GaSc6InN8 (C2/m)

This crystal was derived from YSc6InN8 (C2/m; itself made from YSc3N4 by substitution) by replacing Y by Ga.

Structure relaxed by PBEsol in the program VASP. Also run on that structure: r2SCAN (VASP). Relaxed separately: the machine-learned potential SevenNet-0.

Computing times, on virtual CPUs of a shared server
Method | k-points | One run
PBEsol (VASP) | 8×8×4 | 3.3 min on 16 CPUs
r2SCAN (VASP) | 8×8×4 | 9.1 min on 12 CPUs
SevenNet-0 | n/a | under 1 s on 1 CPU
One run is the wall time to compute the 16-atom cell from scratch, at fixed geometry with those k-points, plus any analysis of its bands, orbitals and charges, which differs between methods.

Property | Method and value
Band gap (eV) | PBEsol gives 0.55, r2SCAN gives 1.04
Formation energy (eV/atom) | PBEsol gives −1.525, SevenNet-0 gives −1.458
Volume per atom (Å³) | PBEsol gives 11.20, SevenNet-0 gives 11.49
Bulk modulus (GPa) | SevenNet-0 gives 196
Harmonic-mean electron mass (m_e) | PBEsol gives 0.268, r2SCAN gives 0.329
Harmonic-mean hole mass (m_e) | PBEsol gives 0.33, r2SCAN gives 0.39

In PBEsol the gap is direct; the valence edge is mainly N p; the conduction edge is mainly Sc d.

At 0 K, SevenNet-0 finds no imaginary vibration in a supercell of 64 atoms.

The crystal is monoclinic (C2/m). Its primitive cell in POSCAR format:
GaSc6InN8
1.0
5.4861 0.0039 -0.0002
3.655 4.0912 -0.0002
-3.6253 -1.6241 7.9885
N Sc Ga In
8 6 1 1
Direct
0.5 0.5 0
0.747 0.747 0.8734
0.0006 0.0006 0.7642
0.2574 0.2574 0.6287
0.5 0.5 0.5
0.7426 0.7426 0.3713
0.9994 0.9994 0.2358
0.253 0.253 0.1266
0.2515 0.2515 0.8777
0.5009 0.5009 0.7548
0.7514 0.7514 0.6278
0.2486 0.2486 0.3722
0.4991 0.4991 0.2452
0.7485 0.7485 0.1223
0 0 0
0 0 0.5